Relaxed structures: Cu2C3S3

In Cu2C3S3, one S atom in 12 (site 1 of 3) was replaced by Rh or Re. All runs used one cell of 32 atoms, in which the atoms and the lattice relaxed.

Rh substituting for S (site 1 of 3) in Cu2C3S3 (P-1), 1 in 12, relaxed in PBEsol:
32
Lattice="7.3865 0.6045 -0.5252 -1.3626 -8.4017 0.1107 3.0187 -3.3988 -7.397" pbc="T T T"
C 7.548 -6.033 -7.094
C 8.3 -8.364 -7.014
C 3.316 -6.381 -6.788
C 4.64 -8.474 -6.678
Rh 9.188 -4.794 -6.533
C 7.773 -7.25 -6.366
S 6.542 -4.745 -6.408
C 3.926 -7.424 -6.074
S 5.099 -9.898 -5.761
S 1.225 -10.458 -5.609
S 7.461 -7.353 -4.637
Cu 7.411 -4.369 -4.431
Cu 7.019 -9.591 -4.348
S 3.834 -7.395 -4.318
Cu 3.429 -4.961 -3.93
Cu 5.708 -6.152 -3.843
Cu 4.205 -9.622 -3.662
Cu 1.811 -6.753 -3.51
S 5.333 -3.763 -3.512
S 1.666 -3.786 -3.123
S 7.439 -0.922 -2.193
S 4.073 -1.284 -2.051
C 5.213 -3.758 -1.752
S 6.382 -6.228 -1.712
S 2.731 -6.283 -1.495
C 1.396 -3.906 -1.386
C 4.657 -2.634 -1.132
C 5.576 -4.887 -0.997
C 0.622 -2.912 -0.764
C 1.862 -5.016 -0.667
Cu 6.998 0.52 -0.528
Cu 2.692 -8.055 -0.212

Re substituting for S (site 1 of 3) in Cu2C3S3 (P-1), 1 in 12, relaxed in PBEsol:
32
Lattice="7.2186 0.7605 -0.5842 -1.5104 -8.6145 -0.0031 2.9421 -3.521 -7.4985" pbc="T T T"
C 6.982 -6.084 -7.619
C 8.158 -8.233 -7.319
Cu 7.505 -2.855 -7.342
Cu 2.844 -3.451 -7.116
Re 8.819 -5.101 -6.983
S 6.197 -4.657 -6.961
C 4.692 -8.731 -6.678
C 7.639 -7.03 -6.732
C 3.379 -6.705 -6.629
C 4.024 -7.731 -5.956
S 1.511 -10.313 -5.728
S 5.281 -10.067 -5.718
S 7.453 -6.961 -4.961
Cu 7.107 -4.638 -4.883
Cu 2.643 -4.321 -4.687
S 3.865 -7.844 -4.228
Cu 4.992 -1.605 -4.245
Cu 5.49 -6.301 -3.967
Cu 1.613 -1.929 -3.937
S 4.77 -4.08 -3.832
Cu 2.074 -6.554 -3.691
S 1.07 -3.968 -3.043
S 3.455 -1.471 -2.532
C 4.673 -3.904 -2.076
S 6.043 -6.293 -1.83
S 2.435 -6.534 -1.452
C 4.036 -2.772 -1.546
S 6.782 -0.946 -1.545
C 1.188 -4.082 -1.292
C 5.258 -4.872 -1.212
C 1.77 -5.192 -0.601
C 0.622 -3.067 -0.523

Re substituting for S (site 1 of 3) in Cu2C3S3 (P-1), 1 in 12, relaxed in r2SCAN:
32
Lattice="7.3117 0.72 -0.5638 -1.4786 -8.6636 -0.0304 2.9781 -3.582 -7.5844" pbc="T T T"
C 7.132 -6.182 -7.687
Cu 7.558 -2.927 -7.519
C 8.265 -8.356 -7.402
Cu 2.875 -3.488 -7.169
Re 9.005 -5.21 -7.052
S 6.373 -4.757 -6.989
C 4.752 -8.847 -6.806
C 7.753 -7.156 -6.813
C 3.467 -6.805 -6.697
C 4.112 -7.851 -6.056
S 5.364 -10.198 -5.881
S 1.547 -10.384 -5.828
S 7.575 -7.07 -5.038
Cu 7.399 -4.758 -4.915
Cu 2.589 -4.445 -4.655
S 4.026 -7.963 -4.319
Cu 5.08 -1.685 -4.279
Cu 5.603 -6.304 -4.012
Cu 1.663 -1.949 -3.982
Cu 2.176 -6.781 -3.763
S 4.751 -4.156 -3.825
S 0.977 -3.907 -3.039
S 3.556 -1.513 -2.532
C 4.724 -3.958 -2.064
S 6.105 -6.344 -1.845
S 2.466 -6.548 -1.522
C 4.128 -2.807 -1.53
S 6.956 -0.97 -1.497
C 1.186 -4.1 -1.304
C 5.321 -4.929 -1.211
C 1.774 -5.226 -0.649
C 0.658 -3.089 -0.502
